Relaxed structures: PdTe2

In PdTe2, one Pd atom in 9 was replaced by Cr or W. All runs used one cell of 27 atoms, in which the atoms and the lattice relaxed.

Cr substituting for Pd in PdTe2 (P-3m1), 1 in 9, spin-polarized, relaxed in r2SCAN (our DFT code):
{"group": "R-3m", "cell": {"a": 12.182, "c": 15.951}, "sites": [["Cr", "3a", 0, 0, 0], ["Pd", "6c", 0, 0, 0.3305], ["Pd", "18f", 0, 0.3327, 0], ["Te", "18h", 0.1098, 0.2197, 0.4173], ["Te", "18h", 0.1099, 0.555, 0.4202], ["Te", "18h", 0.1109, 0.2218, 0.088]]}

Cr substituting for Pd in PdTe2 (P-3m1), 1 in 9, spin-polarized, relaxed in PBEsol (our DFT code):
{"group": "R-3m", "cell": {"a": 12.075, "c": 15.384}, "sites": [["Cr", "3a", 0, 0, 0], ["Pd", "6c", 0, 0, 0.3317], ["Pd", "18f", 0, 0.3322, 0], ["Te", "18h", 0.1097, 0.2193, 0.0898], ["Te", "18h", 0.11, 0.555, 0.4219], ["Te", "18h", 0.1102, 0.2203, 0.4206]]}

Cr substituting for Pd in PdTe2 (P-3m1), 1 in 9, spin-polarized, relaxed in HSE06 (our DFT code):
{"group": "R-3m", "cell": {"a": 12.152, "c": 15.67}, "sites": [["Cr", "3a", 0, 0, 0], ["Pd", "6c", 0, 0, 0.33], ["Pd", "18f", 0, 0.3328, 0], ["Te", "18h", 0.1097, 0.2194, 0.417], ["Te", "18h", 0.11, 0.555, 0.4203], ["Te", "18h", 0.11, 0.555, 0.7551]]}

Cr substituting for Pd in PdTe2 (P-3m1), 1 in 9, spin-polarized, relaxed in HISS (our DFT code):
{"group": "R-3m", "cell": {"a": 12.117, "c": 15.834}, "sites": [["Cr", "3a", 0, 0, 0], ["Pd", "6c", 0, 0, 0.3295], ["Pd", "18f", 0, 0.333, 0], ["Te", "18h", 0.109, 0.5545, 0.7541], ["Te", "18h", 0.1096, 0.2191, 0.4153], ["Te", "18h", 0.1099, 0.5549, 0.4192]]}

W substituting for Pd in PdTe2 (P-3m1), 1 in 9, relaxed in r2SCAN (our DFT code):
{"group": "R-3m", "cell": {"a": 12.121, "c": 16.216}, "sites": [["Pd", "6c", 0, 0, 0.3316], ["Pd", "18f", 0, 0.3329, 0], ["Te", "18h", 0.1091, 0.2182, 0.0892], ["Te", "18h", 0.1093, 0.2186, 0.4179], ["Te", "18h", 0.1096, 0.5548, 0.4192], ["W", "3a", 0, 0, 0]]}

W substituting for Pd in PdTe2 (P-3m1), 1 in 9, relaxed in PBEsol (our DFT code):
{"group": "R-3m", "cell": {"a": 12.02, "c": 15.642}, "sites": [["Pd", "6c", 0, 0, 0.3317], ["Pd", "18f", 0, 0.3322, 0], ["Te", "18h", 0.109, 0.5545, 0.4212], ["Te", "18h", 0.1092, 0.2184, 0.0921], ["Te", "18h", 0.1094, 0.2188, 0.4207], ["W", "3a", 0, 0, 0]]}

W substituting for Pd in PdTe2 (P-3m1), 1 in 9, relaxed in HSE06 (our DFT code):
{"group": "R-3m", "cell": {"a": 12.079, "c": 15.911}, "sites": [["Pd", "6c", 0, 0, 0.3311], ["Pd", "18f", 0, 0.3326, 0], ["Te", "18h", 0.109, 0.218, 0.0899], ["Te", "18h", 0.1092, 0.2185, 0.4178], ["Te", "18h", 0.1096, 0.5548, 0.4196], ["W", "3a", 0, 0, 0]]}

W substituting for Pd in PdTe2 (P-3m1), 1 in 9, relaxed in rev-vdW-DF2 (CP2K):
{"group": "R-3m", "cell": {"a": 12.23, "c": 16.35}, "sites": [["Pd", "6c", 0, 0, 0.3321], ["Pd", "18f", 0, 0.3326, 0], ["Te", "18h", 0.1088, 0.2176, 0.0903], ["Te", "18h", 0.1094, 0.2187, 0.4202], ["Te", "18h", 0.1098, 0.5549, 0.4205], ["W", "3a", 0, 0, 0]]}
